Crystal record: C12H4Br4Se2S4 (P-1)

C12H4Br4Se2S4 was built from C12H4I4O2S4 (P-1) by replacing O by Se, then replacing I by Br. The last r2SCAN+rVV10 run on this cell left a force of 0.06 eV/Å, so it isn't at rest in the electronic state that this run found.

How was it computed?
r2SCAN+rVV10: meta-GGA DFT (our DFT code), gave the structure
HSE06: hybrid DFT (VASP), at the r2SCAN+rVV10 geometry
rVV10: plane-wave DFT (our DFT code), relaxed for itself

Computing times, on virtual CPUs of a shared AMD EPYC server
Method | k-points | One run
r2SCAN+rVV10 (our DFT code) | 4×5×4 | 2.9 min on 2 CPUs
rVV10 (our DFT code) | 4×5×4 | 3 min on 2 CPUs
r2SCANh (VASP) | 2×3×2 | not given
HSE06 (VASP) | 2×3×2 | not given
One run is the wall time to compute the 26-atom cell from scratch, at fixed geometry with those k-points, plus any analysis of its bands, orbitals and charges, which differs between methods.

The formation energy's elemental references include the Br2 molecule, diamond-cubic C and the S8 molecule.

Where are the atoms?
The crystal is triclinic, P-1 (No. 2), with a = 7.250 Å, b = 8.209 Å, c = 8.536 Å, α = 66.8°, β = 67.9°, γ = 68.9°. Its sites are H 2i (0.650, 0.296, 0.023), 2i (0.125, 0.979, 0.093); C 2i (0.656, 0.377, 0.406), 2i (0.383, 0.430, 0.670), 2i (0.530, 0.312, 0.578), 2i (0.042, 0.559, 0.419), 2i (0.246, 0.693, 0.109), 2i (0.125, 0.837, 0.168); Se 2i (0.882, 0.219, 0.297); S 2i (0.036, 0.207, 0.621), 2i (0.224, 0.481, 0.250); Br 2i (0.230, 0.338, 0.907), 2i (0.565, 0.055, 0.683).

What does the calculation predict?
Property | r2SCAN+rVV10 | HSE06 | rVV10
Band gap (eV) | 0.10 | 0.21 | 0.05
Formation energy (eV/atom) | 0.161 | n/a | 0.120
Volume per atom (Å³) | 16.13 | n/a | 16.38

What is known of its stability?
In r2SCAN+rVV10 it is unstable against its elements.